Relaxed structures: Mo3CrN4

One point defect at a time was put into Mo3CrN4: Cr-on-Mo antisite (site 1 of 2); N interstitial. The perfect cell has 32 atoms. Its lattice was held, and the atoms relaxed.

A neutral Cr-on-Mo antisite (site 1 of 2) in Mo3CrN4 (P-6m2), 32-atom cell, relaxed in PBE (doubtful):
{"group": "P-6m2", "cell": {"a": 5.637, "c": 11.173}, "sites": [["Cr", "1a", 0, 0, 0], ["Cr", "1b", 0, 0, 0.5], ["Cr", "3j", 0.0012, 0.5006, 0], ["Mo", "2g", 0, 0, 0.2457], ["Mo", "3k", 0, 0.5, 0.5], ["Mo", "6n", 0.5001, 0.0002, 0.2431], ["N", "2h", "1/3", "2/3", 0.3778], ["N", "2i", "2/3", "1/3", 0.1136], ["N", "6n", 0.1666, 0.3333, 0.1134], ["N", "6n", 0.3282, 0.1641, 0.3785]]}

A neutral Cr-on-Mo antisite (site 1 of 2) in Mo3CrN4 (P-6m2), 32-atom cell, relaxed in r2SCAN (doubtful):
{"group": "P-6m2", "cell": {"a": 5.609, "c": 11.151}, "sites": [["Cr", "1a", 0, 0, 0], ["Cr", "1b", 0, 0, 0.5], ["Cr", "3j", 0.0008, 0.5004, 0], ["Mo", "2g", 0, 0, 0.2454], ["Mo", "3k", 0, 0.5, 0.5], ["Mo", "6n", 0.0004, 0.5002, 0.2429], ["N", "2h", "1/3", "2/3", 0.3783], ["N", "2i", "2/3", "1/3", 0.1126], ["N", "6n", 0.1666, 0.3331, 0.1123], ["N", "6n", 0.3278, 0.1639, 0.3793]]}
